Relaxed structures: Ti2Ge

The crystal structure of Ti2Ge was changed from P-62m to P4/nmm, I4/mcm or I4/mmm. The composition was held, and the atoms and the lattice relaxed within each structure's symmetry.

Ti2Ge (P-62m), relaxed in vdW-DF2 (VASP):
{"group": "P-62m", "cell": {"a": 7.068, "c": 3.603}, "sites": [["Ge", "1a", 0, 0, 0], ["Ge", "2d", "1/3", "2/3", 0.5], ["Ti", "3f", 0, 0.5973, 0], ["Ti", "3g", 0, 0.2598, 0.5]]}

Ti2Ge (P-62m), relaxed in r2SCAN+SOC (our DFT code):
{"group": "P-62m", "cell": {"a": 6.928, "c": 3.517}, "sites": [["Ge", "1a", 0, 0, 0], ["Ge", "2d", "1/3", "2/3", 0.5], ["Ti", "3f", 0, 0.5969, 0], ["Ti", "3g", 0, 0.2588, 0.5]]}

Ti2Ge (P4/nmm), relaxed in vdW-DF2 (VASP):
{"group": "P4/nmm", "origin": 2, "cell": {"a": 3.788, "c": 7.266}, "sites": [["Ge", "2c", 0.25, 0.25, 0.2786], ["Ti", "2a", 0.25, 0.75, 0], ["Ti", "2c", 0.25, 0.25, 0.6484]]}

Ti2Ge (P4/nmm), relaxed in r2SCAN+SOC (our DFT code):
{"group": "P4/nmm", "origin": 2, "cell": {"a": 3.697, "c": 7.129}, "sites": [["Ge", "2c", 0.25, 0.25, 0.2752], ["Ti", "2a", 0.25, 0.75, 0], ["Ti", "2c", 0.25, 0.25, 0.6444]]}

Ti2Ge (I4/mcm), relaxed in vdW-DF2 (VASP):
{"group": "I4/mcm", "cell": {"a": 6.297, "c": 5.217}, "sites": [["Ge", "4a", 0, 0, 0.25], ["Ti", "8h", 0.1505, 0.3495, 0.5]]}

Ti2Ge (I4/mmm), relaxed in vdW-DF2 (VASP):
{"group": "I4/mmm", "cell": {"a": 3.762, "c": 14.643}, "sites": [["Ge", "4e", 0, 0, 0.3597], ["Ti", "4c", 0, 0.5, 0], ["Ti", "4e", 0, 0, 0.1766]]}
